Relaxed structures: ScNi2Si2

In ScNi2Si2, every Ni atom was replaced by Co or Cu. Each began in the structure of ScNi2Si2, and the atoms and the lattice relaxed within its symmetry.

ScNi2Si2 (I4/mmm), relaxed in LDA (Quantum ESPRESSO):
{"group": "I4/mmm", "cell": {"a": 3.731, "c": 9.461}, "sites": [["Ni", "4d", 0, 0.5, 0.25], ["Sc", "2a", 0, 0, 0], ["Si", "4e", 0, 0, 0.379]]}

ScCu2Si2 (I4/mmm), relaxed in PBEsol (VASP):
{"group": "I4/mmm", "cell": {"a": 3.777, "c": 10.013}, "sites": [["Cu", "4d", 0, 0.5, 0.25], ["Sc", "2a", 0, 0, 0], ["Si", "4e", 0, 0, 0.3867]]}

ScCu2Si2 (I4/mmm), relaxed in LDA (Quantum ESPRESSO):
{"group": "I4/mmm", "cell": {"a": 3.734, "c": 9.896}, "sites": [["Cu", "4d", 0, 0.5, 0.25], ["Sc", "2a", 0, 0, 0], ["Si", "4e", 0, 0, 0.3864]]}
